Relaxed structures: RbBrF2

In RbBrF2, one Br atom in 8 was replaced by Se or Te. All runs used one cell of 32 atoms, in which the atoms and the lattice relaxed.

RbBrF2 (P63/mmc), relaxed in r2SCAN (VASP):
{"group": "P6_3/mmc", "cell": {"a": 4.588, "c": 11.82}, "sites": [["Br", "2d", "1/3", "2/3", 0.75], ["F", "4f", "1/3", "2/3", 0.5826], ["Rb", "2a", 0, 0, 0]]}

RbBrF2 (P63/mmc), relaxed in PBEsol (VASP):
{"group": "P6_3/mmc", "cell": {"a": 4.544, "c": 12.013}, "sites": [["Br", "2c", "1/3", "2/3", 0.25], ["F", "4f", "1/3", "2/3", 0.0853], ["Rb", "2a", 0, 0, 0]]}

Se substituting for Br in RbBrF2 (P63/mmc), 1 in 8, spin-polarized, relaxed in r2SCAN (VASP):
{"group": "P-6m2", "cell": {"a": 9.161, "c": 11.841}, "sites": [["Br", "1f", "2/3", "1/3", 0.5], ["Br", "3j", 0.5005, 0.001, 0], ["Br", "3k", 0.1673, 0.3345, 0.5], ["F", "2g", 0, 0, 0.1666], ["F", "2i", "2/3", "1/3", 0.3329], ["F", "6n", 0.1673, 0.3345, 0.3328], ["F", "6n", 0.5005, 0.001, 0.1671], ["Rb", "2h", "1/3", "2/3", 0.2483], ["Rb", "6n", 0.333, 0.1665, 0.251], ["Se", "1a", 0, 0, 0]]}

Se substituting for Br in RbBrF2 (P63/mmc), 1 in 8, spin-polarized, relaxed in PBEsol (VASP):
{"group": "P-6m2", "cell": {"a": 9.056, "c": 12.07}, "sites": [["Br", "1f", "2/3", "1/3", 0.5], ["Br", "3j", 0.5003, 0.0006, 0], ["Br", "3k", 0.1671, 0.3343, 0.5], ["F", "2g", 0, 0, 0.1637], ["F", "2i", "2/3", "1/3", 0.336], ["F", "6n", 0.1671, 0.3343, 0.336], ["F", "6n", 0.5003, 0.0006, 0.1639], ["Rb", "2h", "1/3", "2/3", 0.2491], ["Rb", "6n", 0.333, 0.1665, 0.2507], ["Se", "1a", 0, 0, 0]]}

Te substituting for Br in RbBrF2 (P63/mmc), 1 in 8, spin-polarized, relaxed in r2SCAN (VASP) (doubtful: two programs disagree under PBEsol):
{"group": "P-6m2", "cell": {"a": 9.142, "c": 11.966}, "sites": [["Br", "1f", "2/3", "1/3", 0.5], ["Br", "3j", 0.5032, 0.0064, 0], ["Br", "3k", 0.1705, 0.341, 0.5], ["F", "2g", 0, 0, 0.1765], ["F", "2i", "2/3", "1/3", 0.3348], ["F", "6n", 0.1705, 0.341, 0.3345], ["F", "6n", 0.5031, 0.0062, 0.1655], ["Rb", "2h", "1/3", "2/3", 0.2387], ["Rb", "6n", 0.3336, 0.1668, 0.2572], ["Te", "1a", 0, 0, 0]]}

Te substituting for Br in RbBrF2 (P63/mmc), 1 in 8, spin-polarized, relaxed in PBEsol (VASP) (doubtful: two programs disagree under PBEsol):
{"group": "P-6m2", "cell": {"a": 9.035, "c": 12.195}, "sites": [["Br", "1f", "2/3", "1/3", 0.5], ["Br", "3j", 0.5024, 0.0049, 0], ["Br", "3k", 0.1699, 0.3398, 0.5], ["F", "2g", 0, 0, 0.1736], ["F", "2i", "2/3", "1/3", 0.3379], ["F", "6n", 0.1698, 0.3397, 0.3376], ["F", "6n", 0.5023, 0.0047, 0.1623], ["Rb", "2h", "1/3", "2/3", 0.2421], ["Rb", "6n", 0.3338, 0.1669, 0.2557], ["Te", "1a", 0, 0, 0]]}
